Ca2Cr15Ga2 (R-3m)

The starting structure is that of Ce2Co15Al2 (R-3m), with Co replaced by Cr, Ce replaced by Ca, and Al replaced by Ga.

VASP relaxed the atoms and the lattice in PBE, with PBE PAW potentials (Ca_pv, Cr_pv, Ga_d), a 520 eV cutoff, Gaussian smearing of 0.1 eV and 4×4×4 k-points along the computed cell's own vectors. The spins are collinear and spin–orbit coupling is left out, so no moment has an orbital part. An atom's moment is the part within a sphere round it, so the atoms' moments needn't add up to the cell's.

Computing times, on virtual CPUs of a shared Intel Xeon server
Method | k-points | Work | Runs | Total CPU time
PBE (VASP) | 4×4×4 | 1 cell of 19 atoms, relaxed | 8 | 3.4 h
A total includes any relaxation, mostly from another method's geometry, and further runs for band edges, spin states, other properties or references, whose cells and meshes can differ.

The PBE formation energy is against the pure elements, each relaxed by the same method, and has no fitted corrections. In a test on known compounds, such values lay typically 0.05 eV per atom from measured enthalpies, and over 0.18 in one case of ten.

The crystal is trigonal (R-3m). Its 19-atom cell in POSCAR format:
Ca2Cr15Ga2
1.0
4.2761 2.4688 4.1413
-4.2761 2.4688 4.1413
0 -4.9376 4.1413
Ca Cr Ga
2 15 2
Direct
0.3424 0.3424 0.3424
0.6576 0.6576 0.6576
0 0.3147 0.6853
0.3397 0.3397 0.8391
0 0 0.5
0.5 0 0
0 0.5 0
0.3147 0.6853 0
0.6853 0 0.3147
0 0.6853 0.3147
0.6853 0.3147 0
0.8391 0.3397 0.3397
0.3147 0 0.6853
0.6603 0.1609 0.6603
0.6603 0.6603 0.1609
0.1609 0.6603 0.6603
0.3397 0.8391 0.3397
0.1025 0.1025 0.1025
0.8975 0.8975 0.8975

Spin moments in μB, in the same order of atoms:
PBE: 0.00 0.00 0.00 0.00 0.00 0.00 0.00 0.00 0.00 0.00 0.00 0.00 0.00 0.00 0.00 0.00 0.00 0.00 0.00

Net spin moment of the 19-atom cell: PBE gives 0.00 μB
Formation energy: PBE gives 0.353 eV/atom
Volume: PBE gives 13.81 Å³ per atom

In PBE the state given has no atom with a moment of 0.1 μB or more, and no gap or one of under 0.1 eV. Its spins started with sizes of 3 μB on Cr. The crystal was relaxed from a start with parallel spins. No antiparallel start was tried, and one might keep its moments. The relaxation kept the symmetry of the atoms and their starting spins. Any distortions of under 0.02 Å were then averaged out.

As the formation energy is positive, the crystal is unstable against its elements in this method.